InAlS3 (Cm)

This crystal was built from GaAlS3 (Cm; itself made from Ga2O3 by substitution) by replacing Ga by In.

The geometry is from PBEsol (GPAW, 550 eV cutoff) under symmetry constraints. Single-point runs followed with the hybrid HSE06@PBE (GPAW). Values from the machine-learned potential PET-OMAD-S follow a separate relaxation.

Computing times, on virtual CPUs of a shared server
Method | k-points | One run
PBEsol (GPAW) | 7×4×7 | 3.8 min on 8 CPUs
r2SCAN (VASP) | 7×4×7 | not given
HSE06@PBE (GPAW) | 4×2×4 | 11 min on 2 CPUs
PET-OMAD-S | n/a | under 1 s on 1 CPU
One run is the wall time to compute the 10-atom cell from scratch, at fixed geometry with those k-points, plus any analysis of its bands, orbitals and charges, which differs between methods.

The HSE06@PBE k-mesh misses a band edge, which was reached by a step of 0.17 eV along the PBEsol bands. The formation energy's elemental references include the S8 molecule.

The crystal is monoclinic (Cm). Its primitive cell in JSON:
{"lattice_angstrom": [[0.0, 3.7338, 0.0], [-1.6664, 0.0, 7.0881], [7.7815, -1.8669, 0.0985]], "species": ["Al", "Al", "S", "S", "S", "S", "S", "S", "In", "In"], "fractional": [[0.3371, 0.6711, 0.6741], [0.0861, 0.7939, 0.1722], [0.5011, 0.312, 0.0021], [0.4995, 0.7876, 0.999], [0.172, 0.5716, 0.344], [0.8311, 0.4466, 0.6622], [0.8176, 0.8649, 0.6351], [0.1831, 0.0778, 0.3663], [0.6617, 0.3005, 0.3234], [0.9108, 0.1742, 0.8216]]}

Band gap (eV): PBEsol gives 1.47, HSE06@PBE gives 2.52
Formation energy (eV/atom): PBEsol gives −0.800, PET-OMAD-S gives −0.793
Volume per atom (Å³): PBEsol gives 20.66, PET-OMAD-S gives 20.70
Bulk modulus (GPa): PET-OMAD-S gives 66

In PBEsol the gap is indirect; the valence edge is mainly S p; the conduction edge is mainly S s and In s.

At 0 K, PET-OMAD-S finds no imaginary vibration in a supercell of 20 atoms.